Relaxed structures: SnC

In strained SnC, one Sn atom in 16 was replaced by Ga, In or Bi. All runs used one cell of 32 atoms, in which the atoms and the lattice normal to the strained plane relaxed.

SnC (I-4m2), under -1.5% of biaxial strain in the (001) plane, relaxed in PBEsol (Quantum ESPRESSO):
{"group": "I-4m2", "cell": {"a": 3.502, "c": 5.125}, "sites": [["C", "2a", 0, 0, 0], ["Sn", "2d", 0, 0.5, 0.75]]}

Ga substituting for Sn in SnC (I-4m2), under -1.5% of biaxial strain in the (001) plane, 1 in 16, relaxed in PBEsol (Quantum ESPRESSO) (doubtful):
{"group": "I-42m", "cell": {"a": 9.904, "c": 10.158}, "sites": [["C", "8i", 0.1189, 0.1189, 0.1192], ["C", "8i", 0.1258, 0.1258, 0.6248], ["C", "16j", 0.1248, 0.3742, 0.3743], ["Ga", "2a", 0, 0, 0], ["Sn", "2b", 0, 0, 0.5], ["Sn", "4c", 0, 0.5, 0], ["Sn", "8i", 0.2474, 0.2474, 0.0007], ["Sn", "16j", 0.0008, 0.2476, 0.2476]]}

In substituting for Sn in SnC (I-4m2), under -1.5% of biaxial strain in the (001) plane, 1 in 16, relaxed in PBEsol (Quantum ESPRESSO):
{"group": "I-42m", "cell": {"a": 9.904, "c": 10.266}, "sites": [["C", "8i", 0.1247, 0.1247, 0.625], ["C", "8i", 0.1271, 0.1271, 0.1276], ["C", "16j", 0.1245, 0.3748, 0.8755], ["In", "2a", 0, 0, 0], ["Sn", "2b", 0, 0, 0.5], ["Sn", "4c", 0, 0.5, 0], ["Sn", "8i", 0.2493, 0.2493, 0.0008], ["Sn", "16j", 0.0008, 0.2497, 0.2498]]}

Bi substituting for Sn in SnC (I-4m2), under -1.5% of biaxial strain in the (001) plane, 1 in 16, spin-polarized, relaxed in PBEsol (Quantum ESPRESSO):
{"group": "I-42m", "cell": {"a": 9.904, "c": 10.363}, "sites": [["Bi", "2a", 0, 0, 0], ["C", "8i", 0.1243, 0.1243, 0.6249], ["C", "8i", 0.1323, 0.1323, 0.1326], ["C", "16j", 0.1239, 0.3747, 0.8759], ["Sn", "2b", 0, 0, 0.5], ["Sn", "4c", 0, 0.5, 0], ["Sn", "8i", 0.2484, 0.2484, 0.4995], ["Sn", "16j", 0.0005, 0.2519, 0.7479]]}
